Relaxed structures: MnB2

One point defect at a time was put into MnB2: B vacancy; Mn vacancy; C interstitial. The perfect cell has 24 atoms. Its lattice was held, and the atoms relaxed.

A neutral B vacancy in MnB2 (P6/mmm), 24-atom cell, spin-polarized, not the ground state, relaxed in PBE (VASP):
{"group": "P-6m2", "cell": {"a": 5.969, "c": 5.867}, "sites": [["B", "1b", 0, 0, 0.5], ["B", "1c", "1/3", "2/3", 0], ["B", "1d", "1/3", "2/3", 0.5], ["B", "3j", 0.3227, 0.1614, 0], ["B", "3j", 0.5007, 0.0014, 0], ["B", "3k", 0.3318, 0.1659, 0.5], ["B", "3k", 0.5008, 0.0015, 0.5], ["Mn", "2i", "2/3", "1/3", 0.2481], ["Mn", "6n", 0.168, 0.336, 0.2488]]}

A neutral Mn vacancy in MnB2 (P6/mmm), 24-atom cell, spin-polarized, not the ground state, relaxed in PBE (VASP):
{"group": "P6/mmm", "cell": {"a": 5.969, "c": 5.867}, "sites": [["B", "4h", "1/3", "2/3", 0.2515], ["B", "12o", 0.1657, 0.3314, 0.243], ["Mn", "1b", 0, 0, 0.5], ["Mn", "3f", 0, 0.5, 0], ["Mn", "3g", 0, 0.5, 0.5]]}

A neutral C interstitial in MnB2 (P6/mmm), 24-atom cell, spin-polarized, not the ground state, relaxed in PBE (VASP):
25
Lattice="0 5.8669 0 2.9844 0 5.1691 2.9844 0 -5.1691" pbc="T T T"
B 3.02 1.411 -3.474
B 2.98 4.516 -3.384
Mn 1.552 0.021 -2.558
B 3.043 1.431 -1.784
B 3.008 4.4 -1.688
B 4.536 1.326 -0.909
B 1.552 1.406 -0.946
B 4.536 4.428 -0.872
B 1.552 4.224 -0.719
Mn 3.273 2.795 -0.26
Mn 5.8 2.795 -0.26
Mn 0.11 0.028 0.027
Mn 2.994 0.028 0.027
C 1.552 3.157 0.5
B 4.536 1.409 0.825
B 1.552 1.562 0.809
B 4.536 4.407 0.846
B 1.552 4.608 1.021
B 3.068 1.411 1.695
B 3.108 4.516 1.785
Mn 4.536 2.906 2.459
Mn 1.552 2.959 2.513
Mn 1.552 0.031 2.651
B 3.045 1.431 3.385
B 3.08 4.4 3.481
